Monoclinic PbMg3TeSSe2 from first principles

PbMg3TeSSe2 was derived from PbZn3S2Se2 (Cmm2; itself made from CdZn3Se4 by substitution) by replacing 50% of the S by Te in an ordered pattern, then replacing Zn by Mg.

Structure relaxed by r2SCAN in our DFT code. Also run on that structure: the hybrid HSE06 (VASP). Relaxed separately: PBEsol (our DFT code).

Computing times, on virtual CPUs of a shared AMD EPYC server
Method | k-points | One run
r2SCAN (our DFT code) | 4×4×4 | 67 s on 1 CPU
PBEsol (our DFT code) | 4×4×4 | 32 s on 1 CPU
MS2 (VASP) | 4×4×4 | not given
HLE17 (VASP) | 4×4×4 | not given
HSE06 (VASP) | 3×3×3 | not given
HSEsol (our DFT code) | 3×3×3 | 69 s on 1 CPU
One run is the wall time to compute the 8-atom cell from scratch, at fixed geometry with those k-points, plus any analysis of its bands, orbitals and charges, which differs between methods.

Spin-orbit coupling is left out of the properties listed below, though the crystal holds Pb and Te. The formation energy's elemental references include the S8 molecule.

The crystal is monoclinic (Cm). Its primitive cell in POSCAR format:
PbMg3TeSSe2
1.0
4.4273 -4.2022 -0.3014
4.4273 4.2022 0.3014
0 0.3483 6.275
Te S Mg Se Pb
1 1 3 2 1
Direct
0.2467 0.7533 0.2436
0.7371 0.2629 0.3022
0.5172 0.0071 0.5039
0.5138 0.4862 0.0074
0.9929 0.4828 0.5039
0.7503 0.6973 0.7423
0.3027 0.2497 0.7423
0.9394 0.0606 0.9542

Property | r2SCAN | HSE06 | PBEsol
Band gap (eV) | 2.20 | 2.50 | 1.80
Formation energy (eV/atom) | −1.131 | n/a | −0.914
Volume per atom (Å³) | 29.07 | n/a | 28.45
Mean static permittivity | 9.5 | n/a | 10.7
Bulk modulus (GPa) | n/a | n/a | 33
Harmonic-mean electron mass (m_e) | 0.601 | n/a | 0.381

In r2SCAN the gap is indirect; the valence edge is mainly Se p and S p. HLE17 in the program VASP disagrees on the harmonic-mean electron mass, giving 0.949 m_e.

At 0 K, r2SCAN finds no imaginary vibration at the zone centre.